Cu2SnSiO6 (R3)

This crystal was modelled from Cu2SnGeO6 (R3; itself made from MnSnO3 by substitution) by replacing Ge by Si.

Method
The geometry is from PBEsol (VASP, 520 eV cutoff) under symmetry constraints. Values from the machine-learned potential MACE-MPA-0 follow a separate relaxation.

Computing times, on virtual CPUs of a shared server
Method | k-points | One run
PBEsol (VASP) | 8×8×8 | 2.9 min on 6 CPUs
MACE-MPA-0 | n/a | under 1 s on 1 CPU
One run is the wall time to compute the 10-atom cell from scratch, at fixed geometry with those k-points, plus any analysis of its bands, orbitals and charges, which differs between methods.

A machine-learned potential finds that this structure, once disturbed, distorts and gains at least 30 meV per atom. PBEsol often misses the gap of magnetic compounds like this one. Bulk Cu2SnSiO6 was computed with parallel spins. At its relaxed geometry under PBEsol, one antiparallel start ends about 45 meV per magnetic atom higher, and no other order was tried.

Structure
Trigonal, R3 (No. 146, hexagonal axes), with a = 5.068 Å, c = 13.558 Å
O 9b (0.2759, 0.2832, 0.2437), 9b (0.3156, 0.0272, 0.0890)
Cu 3a (0, 0, 0.6373), 3a (0, 0, 0.3606)
Si 3a (0, 0, 0.1547)
Sn 3a (0, 0, 0.8493)

Cu has 6 O at 1.99 to 2.32 Å; Si has 6 O at 1.78 to 1.86 Å; Sn has 6 O at 2.04 to 2.10 Å.

Properties
Property | Method and value
Formation energy (eV/atom) | PBEsol gives −1.455, MACE-MPA-0 gives −1.491
Spin moment per atom (μB) | PBEsol gives 0.20
Volume per atom (Å³) | PBEsol gives 10.05, MACE-MPA-0 gives 10.88

It has no band gap in PBEsol.

Stability
At 0 K, MACE-MPA-0 finds it unstable against strain.